AsSbSTe2 (Cm)

AsSbSTe2 was built from BiSbSTe2 (Cm; itself made from Sb2Te3 by substitution) by replacing Bi by As.

PBEsol: plane-wave DFT (VASP), gave the structure
HSE06@PBE: hybrid DFT (GPAW), at the PBEsol geometry
PET-OMAD-S: machine-learned potential, relaxed for itself

Computing times, on virtual CPUs of a shared server
Method | k-points | One run
PBEsol (VASP) | 6×3×6 | not given
HSE06@PBE (GPAW) | 3×2×3 | 5.7 min on 2 CPUs
PET-OMAD-S | n/a | under 1 s on 1 CPU
One run is the wall time to compute the 10-atom cell from scratch, at fixed geometry with those k-points, plus any analysis of its bands, orbitals and charges, which differs between methods.

A machine-learned potential finds that this structure, once disturbed, distorts and gains at least 7 meV per atom. Spin-orbit coupling is left out of the properties listed below, though the crystal holds Te. The formation energy's elemental references include the S8 molecule.

Monoclinic, Cm (No. 8), with a = 19.133 Å, b = 4.035 Å, c = 7.055 Å, β = 98.0°
S 2a (0.8326, 0, 0.569), 2a (0.4981, 0, 0.509)
Sb 2a (0.4073, 0, 0.761), 2a (0.5984, 0, 0.223)
Te 2a (0.6725, 0, 0.880), 2a (0.9966, 0, 0.999), 2a (0.3203, 0, 0.119), 2a (0.1889, 0, 0.435)
As 2a (0.0852, 0, 0.693), 2a (0.9001, 0, 0.313)

Band gap (eV): PBEsol gives 0.21, HSE06@PBE gives 0.45
Formation energy (eV/atom): PBEsol gives −0.082, PET-OMAD-S gives −0.079
Volume per atom (Å³): PBEsol gives 26.97, PET-OMAD-S gives 27.02

At 0 K, PET-OMAD-S finds a vibration that is very soft or unstable.